Orthorhombic Sc3YGaN5 from first principles

Sc3YGaN5 was derived from Sc3In2N5 (I4/mmm; itself made from ScN by substitution) by replacing In by Ga, then replacing 50% of the Ga by Y in an ordered pattern.

Structure relaxed by PBEsol in the program Quantum ESPRESSO. Also run on that structure: GLLB-SC (GPAW). Relaxed separately: the machine-learned potential PET-MAD-S 1.6.

Computing times, on virtual CPUs of a shared server
Method | k-points | One run
PBEsol (Quantum ESPRESSO) | 5×5×5 | 4 min on 8 CPUs
GLLB-SC (GPAW) | 5×5×5 | not given
PET-MAD-S 1.6 | n/a | under 1 s on 1 CPU
One run is the wall time to compute the 20-atom cell from scratch, at fixed geometry with those k-points, plus any analysis of its bands, orbitals and charges, which differs between methods.

A machine-learned potential finds that this structure, once disturbed, distorts and gains at least 6 meV per atom.

data_Sc3YGaN5
_symmetry_space_group_name_H-M 'Cmcm'
_symmetry_Int_Tables_number 63
_cell_length_a 4.553
_cell_length_b 22.397
_cell_length_c 4.539
_cell_angle_alpha 90
_cell_angle_beta 90
_cell_angle_gamma 90
loop_
_atom_site_label
_atom_site_fract_x
_atom_site_fract_y
_atom_site_fract_z
N1 0 0.6539 0.25
N2 0 0.149 0.75
N3 0 0.4441 0.25
N4 0 0.0461 0.25
N5 0 0.2483 0.25
Sc1 0 0.2495 0.75
Sc2 0 0.3486 0.25
Sc3 0 0.1511 0.25
Y1 0 0.5497 0.25
Ga1 0 0.0516 0.75

Y has 6 N at 2.27 to 2.37 Å; Sc has 6 N at 2.14 to 2.35 Å; Ga has 6 N at 2.18 to 2.28 Å.

At 0 K, PET-MAD-S 1.6 finds it unstable, with imaginary vibration at the zone centre (down to 179i cm⁻¹).

Method | Band gap (eV) | Formation energy (eV/atom) | Volume per atom (Å³)
PBEsol | 0.10 | −1.573 | 11.57
GLLB-SC | 1.51 | n/a | n/a
PET-MAD-S 1.6 | n/a | −1.681 | 11.74

The PBEsol gap is so narrow that the bands may be crossed or inverted.